SrLi6F8 (R-3)

SrLi6F8 was built from SrAg6F8 (R-3) by replacing Ag by Li.

How was it computed?
Structure relaxed by r2SCAN in our DFT code. Also run on that structure: the hybrid HSE06 (VASP). Relaxed separately: PBEsol (our DFT code).

Computing times, on virtual CPUs of a shared AMD EPYC server
Method | k-points | One run
r2SCAN (our DFT code) | 5×5×5 | 36 s on 1 CPU
PBEsol (our DFT code) | 5×5×5 | 26 s on 1 CPU
r2SCAN+D3(BJ) (our DFT code) | 5×5×5 | 25 s on 1 CPU
mTASK (VASP) | 5×5×5 | not given
B3LYP (our DFT code) | 3×3×3 | 46 s on 1 CPU
HSE06 (VASP) | 3×3×3 | not given
HSE06+BSE (VASP) | 4×4×4 | not given
One run is the wall time to compute the 15-atom cell from scratch, at fixed geometry with those k-points, plus any analysis of its bands, orbitals and charges, which differs between methods. The time of a method with +BSE in its name includes its semilocal bands and screening, but not the run whose gap it borrows.

Where are the atoms?
The crystal is trigonal (R-3). Its primitive cell in fractional coordinates:
a, b, c = 5.453, 5.453, 5.453 Å; α, β, γ = 97.41°, 97.41°, 97.41°
F 0.6872 0.6872 0.6872
F 0.3128 0.3128 0.3128
F 0.8427 0.6341 0.2042
F 0.1573 0.3659 0.7958
F 0.6341 0.2042 0.8427
F 0.3659 0.7958 0.1573
F 0.2042 0.8427 0.6341
F 0.7958 0.1573 0.3659
Sr 0 0 0
Li 0.6619 0.8329 0.3949
Li 0.3381 0.1671 0.6051
Li 0.8329 0.3949 0.6619
Li 0.1671 0.6051 0.3381
Li 0.3949 0.6619 0.8329
Li 0.6051 0.3381 0.1671

What does the calculation predict?
Property | Method and value
Band gap (eV) | r2SCAN gives 8.42, HSE06 gives 9.81, PBEsol gives 7.43
Formation energy (eV/atom) | r2SCAN gives −3.299, PBEsol gives −3.080
Volume per atom (Å³) | r2SCAN gives 10.51, PBEsol gives 10.55
Mean static permittivity | r2SCAN gives 6.3, PBEsol gives 6.8
Bulk modulus (GPa) | PBEsol gives 58
Harmonic-mean electron mass (m_e) | r2SCAN gives 0.693, PBEsol gives 0.693

In r2SCAN the gap is direct; the valence edge is mainly F p; the conduction edge is mainly Li s and F s. mTASK in the program VASP disagrees on the band gap, giving 12.42 eV. Excitons were added by the Bethe-Salpeter equation (HSE06+BSE, in VASP), on PBEsol bands moved rigidly to the gap of HSE06. In tests, such excitons' binding energies lay up to 35% above those of published calculations. The ions are held still. In a polar crystal their screening weakens the real binding, at times severalfold if it is well under 1 eV. The equation's k-mesh and limited bands can put its refractive index 5% off, or 10% near the absorption edge. HSE06's gap is often 1 to 3 eV too narrow in a wide-gap crystal, and about 1 eV in a thin film, which puts the excitons too low by as much, and an index up to 15% too high. In HSE06+BSE, the lowest direct exciton's binding energy is 1.86 eV, the lowest bright exciton's energy is 7.96 eV and the mean refractive index at 589 nm is 1.46. The binding energy counts from the smallest direct gap, and that exciton is bright.

What is known of its stability?
At 0 K, r2SCAN finds no imaginary vibration at the zone centre.